Relaxed structures from a DFT study of Mo on B's site in BP (F-43m)

They can include metastable forms, forms that only their symmetry keeps from distorting, and reference structures, such as a clean host or a free molecule. Many lattices were held, and may come from another functional.

A supercell with the defect (31 B, 1 Mo and 32 P atoms, charge +1, net moment 2 μB), relaxed in r2SCAN:
64
Lattice="0 9.0641 0 -9.0641 0 0 0 0 9.0641" pbc="T T T"
B -4.532 0 0.005
Mo 0 0 0.006
B -2.311 2.311 0.015
B -4.532 4.532 0.005
B 0 4.532 0.005
B -6.753 6.753 0.015
P -3.408 1.133 1.138
P -5.642 3.422 1.14
P -1.133 3.408 1.138
P -3.422 5.642 1.14
P -7.931 5.656 1.138
P -5.656 7.931 1.138
P -7.76 1.304 1.309
P -1.304 7.76 1.309
B -2.311 0.01 2.317
B -4.53 2.268 2.273
B -0.01 2.311 2.316
B -6.796 4.534 2.273
B -2.268 4.53 2.273
B -9.054 6.753 2.316
B -4.534 6.796 2.273
B -6.753 9.054 2.316
P -5.642 1.135 3.428
P -1.133 1.133 3.414
P -7.93 3.422 3.428
P -3.399 3.399 3.404
P -1.135 5.642 3.428
P -5.665 5.665 3.404
P -7.931 7.931 3.414
P -3.422 7.929 3.428
B -4.532 0 4.537
B 0 0 4.537
B -6.796 2.268 4.539
B -2.268 2.268 4.535
B -4.532 4.532 4.537
B 0 4.532 4.537
B -6.796 6.796 4.535
B -2.268 6.796 4.539
P -3.422 1.135 5.647
P -1.135 3.422 5.647
P -7.93 5.642 5.647
P -5.642 7.929 5.647
P -7.931 1.133 5.661
P -5.665 3.399 5.67
P -3.399 5.665 5.67
P -1.133 7.931 5.661
B -6.753 0.01 6.758
B -9.054 2.311 6.758
B -4.534 2.268 6.802
B -6.796 4.53 6.802
B -2.268 4.534 6.802
B -4.53 6.796 6.802
B -0.01 6.753 6.758
B -2.311 9.054 6.758
P -1.303 1.303 7.766
P -7.761 7.761 7.766
P -5.656 1.133 7.936
P -7.931 3.408 7.936
P -3.422 3.422 7.935
P -5.642 5.642 7.935
P -1.133 5.656 7.936
P -3.408 7.931 7.936
B -6.753 2.311 9.059
B -2.311 6.753 9.059

A supercell with the defect (107 B, 1 Mo and 108 P atoms, charge +1, net moment 2 μB), relaxed in r2SCAN:
216
Lattice="0 13.5962 0 -13.5962 0 0 0 0 13.5962" pbc="T T T"
B -9.056 0 0
B -4.54 0 0
B -6.798 2.269 0
B -2.32 2.318 0.011
B 0 4.54 0
B -4.552 4.553 0.003
B -11.327 6.798 0
B -6.798 6.799 0.001
B -2.269 6.798 0
B -9.043 9.044 0.003
B 0 9.056 0
B -11.278 11.277 0.011
B -6.798 11.327 0
P -7.927 1.135 1.135
P -3.416 1.133 1.135
P -10.161 3.435 1.136
P -5.67 3.403 1.135
P -1.134 3.415 1.134
P -12.462 5.669 1.135
P -7.923 5.673 1.135
P -3.404 5.67 1.135
P -10.193 7.926 1.135
P -5.673 7.923 1.135
P -1.135 7.927 1.135
P -12.463 10.181 1.135
P -7.927 10.192 1.135
P -3.433 10.163 1.137
P -10.181 12.462 1.134
P -5.67 12.461 1.135
P -12.287 1.309 1.316
P -1.295 12.301 1.295
B -6.798 0 2.269
B -2.316 0.008 2.316
B -9.054 2.271 2.27
B -4.538 2.269 2.269
B -0.011 2.318 2.32
B -11.325 4.542 2.27
B -6.798 4.536 2.268
B -2.269 4.538 2.269
B -9.06 6.799 2.268
B -4.535 6.798 2.268
B 0 6.798 2.269
B -11.327 9.058 2.269
B -6.798 9.061 2.268
B -2.27 9.055 2.27
B -13.588 11.28 2.316
B -9.058 11.327 2.269
B -4.541 11.326 2.27
B -11.278 13.585 2.32
P -10.161 1.137 3.436
P -5.67 1.134 3.404
P -1.135 1.133 3.416
P -12.459 3.436 3.437
P -7.927 3.404 3.404
P -3.4 3.399 3.4
P -10.193 5.67 3.404
P -5.665 5.665 3.402
P -1.135 5.67 3.404
P -12.463 7.926 3.404
P -7.931 7.931 3.402
P -3.404 7.926 3.404
P -10.197 10.196 3.4
P -5.67 10.192 3.404
P -1.137 10.163 3.433
P -12.463 12.461 3.416
P -7.927 12.461 3.404
P -3.433 12.459 3.433
B 0 0 4.54
B -11.325 2.271 4.543
B -6.797 2.269 4.535
B -2.269 2.269 4.538
B -9.062 4.534 4.534
B -4.532 4.533 4.532
B -11.327 6.799 4.535
B -6.798 6.798 4.533
B -2.268 6.798 4.535
B -9.063 9.064 4.532
B -4.534 9.062 4.534
B -11.327 11.327 4.538
B -6.798 11.328 4.535
B -2.27 11.326 4.541
B -4.551 0.002 4.551
B -0.003 4.553 4.552
B -13.595 9.045 4.551
B -9.043 13.594 4.552
P -12.462 1.135 5.67
P -7.923 1.135 5.674
P -3.404 1.134 5.67
P -10.193 3.404 5.67
P -5.665 3.401 5.665
P -1.135 3.403 5.67
P -12.461 5.674 5.674
P -7.93 5.666 5.667
P -3.402 5.665 5.665
P -10.195 7.931 5.665
P -5.666 7.93 5.666
P -1.135 7.923 5.673
P -12.463 10.192 5.67
P -7.931 10.195 5.665
P -3.404 10.192 5.67
P -10.193 12.461 5.67
P -5.673 12.461 5.673
P -1.135 12.461 5.67
B -11.327 0 6.798
B -6.798 -0.001 6.798
B -2.269 0 6.798
B -9.061 2.269 6.799
B -4.535 2.269 6.797
B 0 2.269 6.798
B -11.327 4.535 6.799
B -6.798 4.533 6.798
B -2.268 4.536 6.798
B -9.063 6.798 6.798
B -4.533 6.798 6.798
B -0.001 6.799 6.798
B -11.327 9.061 6.797
B -6.798 9.063 6.798
B -2.268 9.061 6.798
B -9.061 11.328 6.798
B -4.535 11.328 6.798
B 0 11.327 6.798
P -10.193 1.134 7.927
P -5.674 1.135 7.923
P -1.135 1.135 7.927
P -12.462 3.403 7.927
P -7.931 3.401 7.931
P -3.404 3.404 7.927
P -10.195 5.665 7.931
P -5.667 5.666 7.93
P -1.135 5.673 7.923
P -12.461 7.922 7.923
P -7.93 7.93 7.93
P -3.402 7.931 7.931
P -10.193 10.192 7.927
P -5.665 10.195 7.931
P -1.135 10.192 7.927
P -12.462 12.461 7.927
P -7.923 12.461 7.923
P -3.404 12.461 7.927
B -9.044 0.002 9.044
B -13.594 4.552 9.044
B -0.003 9.044 9.043
B -4.552 13.594 9.043
B 0 0 9.056
B -11.327 2.269 9.059
B -6.799 2.269 9.061
B -2.27 2.271 9.054
B -9.063 4.533 9.063
B -4.534 4.534 9.062
B -11.327 6.797 9.061
B -6.798 6.798 9.063
B -2.268 6.799 9.061
B -9.062 9.062 9.062
B -4.532 9.064 9.063
B -11.325 11.326 9.054
B -6.798 11.328 9.061
B -2.269 11.327 9.058
P -12.463 1.133 10.182
P -7.927 1.134 10.193
P -3.436 1.137 10.161
P -10.197 3.4 10.197
P -5.67 3.404 10.193
P -1.136 3.435 10.161
P -12.462 5.669 10.193
P -7.931 5.665 10.195
P -3.404 5.67 10.193
P -10.193 7.926 10.193
P -5.665 7.931 10.195
P -1.135 7.926 10.193
P -12.459 10.16 10.161
P -7.927 10.192 10.193
P -3.4 10.196 10.197
P -10.161 12.46 10.161
P -5.67 12.461 10.193
P -1.134 12.462 10.181
B -11.278 0.008 11.278
B -6.798 0 11.327
B -13.588 2.318 11.278
B -9.058 2.269 11.327
B -4.543 2.271 11.325
B -11.327 4.538 11.327
B -6.799 4.535 11.327
B -2.27 4.542 11.325
B -9.061 6.797 11.327
B -4.535 6.799 11.327
B 0 6.798 11.327
B -11.325 9.053 11.325
B -6.797 9.061 11.327
B -2.269 9.058 11.327
B -9.054 11.326 11.325
B -4.538 11.327 11.327
B -0.011 11.277 11.278
B -2.32 13.585 11.278
P -1.316 1.309 12.287
P -12.287 12.28 12.287
P -10.182 1.133 12.463
P -5.67 1.135 12.462
P -12.463 3.414 12.463
P -7.927 3.403 12.462
P -3.436 3.436 12.459
P -10.193 5.669 12.462
P -5.674 5.674 12.461
P -1.135 5.669 12.462
P -12.462 7.926 12.462
P -7.923 7.922 12.461
P -3.404 7.926 12.463
P -10.161 10.16 12.459
P -5.67 10.192 12.463
P -1.135 10.181 12.463
P -7.927 12.461 12.462
P -3.416 12.461 12.463
Mo -13.58 0.016 13.58
B -11.278 2.318 13.588
B -9.044 4.552 13.594
B -4.551 9.045 13.595
B -2.316 11.28 13.588

A supercell with the defect (31 B, 1 Mo and 32 P atoms, charge +1, net moment 2 μB), relaxed in HSE06 with r2SCAN's correction to the forces for the k-mesh:
64
Lattice="0 9.0329 0 -9.0329 0 0 0 0 9.0329" pbc="T T T"
B -2.302 2.305 0.01
B -4.515 4.518 -0.001
B -6.728 6.731 0.01
P -3.398 1.127 1.131
P -5.623 3.409 1.132
P -1.131 3.395 1.131
P -7.906 5.635 1.131
P -3.412 5.621 1.132
P -5.638 7.902 1.131
P -7.732 1.301 1.303
P -1.302 7.73 1.303
B -2.302 0.012 2.302
B -4.514 2.261 2.258
B -0.01 2.305 2.302
B -6.772 4.519 2.258
B -2.259 4.517 2.259
B -9.021 6.731 2.302
B -4.516 6.774 2.259
B -6.728 9.023 2.302
P -5.624 1.129 3.412
P -1.131 1.127 3.398
P -7.904 3.409 3.412
P -3.389 3.386 3.389
P -5.647 5.644 3.389
P -1.132 5.621 3.412
P -7.906 7.902 3.398
P -3.412 7.901 3.412
B -9.032 0.001 4.515
B -4.515 0.001 4.515
B -6.772 2.261 4.517
B -2.258 2.261 4.514
B -4.515 4.518 4.515
B 0.001 4.518 4.515
B -6.772 6.775 4.514
B -2.259 6.774 4.516
P -7.905 1.128 5.638
P -3.412 1.129 5.624
P -5.647 3.386 5.647
P -1.131 3.409 5.624
P -7.904 5.621 5.624
P -3.389 5.644 5.647
P -5.624 7.901 5.624
P -1.131 7.902 5.638
B -6.728 0.012 6.728
B -9.021 2.305 6.728
B -0.01 6.731 6.728
B -2.302 9.023 6.728
B -4.516 2.261 6.772
B -6.772 4.516 6.772
B -2.258 4.519 6.772
B -4.514 6.775 6.772
P -1.303 1.3 7.733
P -7.732 7.73 7.733
P -5.638 1.128 7.905
P -7.905 3.395 7.905
P -3.412 3.409 7.904
P -5.624 5.621 7.904
P -1.131 5.635 7.906
P -3.398 7.902 7.906
Mo -9.031 0.002 9.031
B -4.515 0.001 9.032
B -6.728 2.305 9.021
B -9.032 4.518 9.032
B -2.302 6.731 9.021

A supercell with the defect (31 B, 1 Mo and 32 P atoms, charge +1, net moment 2 μB), relaxed in PBEsol with r2SCAN's correction to the forces for the k-mesh:
64
Lattice="0 9.0421 0 -9.0421 0 0 0 0 9.0421" pbc="T T T"
B -2.304 2.307 0.012
B -6.735 6.738 0.012
P -3.402 1.129 1.132
P -5.63 3.412 1.136
P -1.131 3.399 1.131
P -7.913 5.64 1.132
P -3.414 5.628 1.135
P -5.644 7.911 1.131
P -7.743 1.299 1.305
P -1.298 7.744 1.298
B -2.303 0.015 2.303
B -4.519 2.263 2.261
B -0.012 2.307 2.304
B -6.779 4.524 2.261
B -2.26 4.521 2.26
B -9.027 6.739 2.303
B -4.521 6.782 2.26
B -6.735 9.03 2.304
P -5.63 1.132 3.416
P -1.132 1.129 3.402
P -7.91 3.413 3.416
P -3.392 3.389 3.392
P -5.653 5.65 3.392
P -1.135 5.628 3.414
P -7.913 7.911 3.402
P -3.414 7.907 3.414
B -9.041 0.001 4.52
B -4.52 0.002 4.52
B -6.779 2.263 4.521
B -2.261 2.263 4.518
B -9.04 4.522 4.52
B -4.52 4.522 4.52
B -6.779 6.781 4.518
B -2.26 6.782 4.521
P -7.914 1.128 5.643
P -3.415 1.132 5.63
P -1.136 3.412 5.63
P -7.91 5.627 5.63
P -5.63 7.906 5.63
P -1.131 7.911 5.644
P -5.653 3.389 5.653
P -3.392 5.65 5.653
B -6.736 0.014 6.736
B -9.028 2.306 6.736
B -0.012 6.738 6.735
B -2.304 9.03 6.735
B -4.521 2.263 6.779
B -6.779 4.521 6.779
B -2.261 4.524 6.779
B -4.518 6.781 6.779
P -1.305 1.299 7.743
P -7.743 7.738 7.743
P -5.643 1.129 7.914
P -7.914 3.399 7.914
P -3.415 3.412 7.91
P -5.63 5.627 7.91
P -1.132 5.64 7.913
P -3.402 7.911 7.913
Mo -9.037 0.006 9.037
B -4.52 0.001 9.041
B -6.736 2.306 9.028
B -9.041 4.522 9.041
B -4.52 4.522 9.04
B -2.303 6.739 9.027
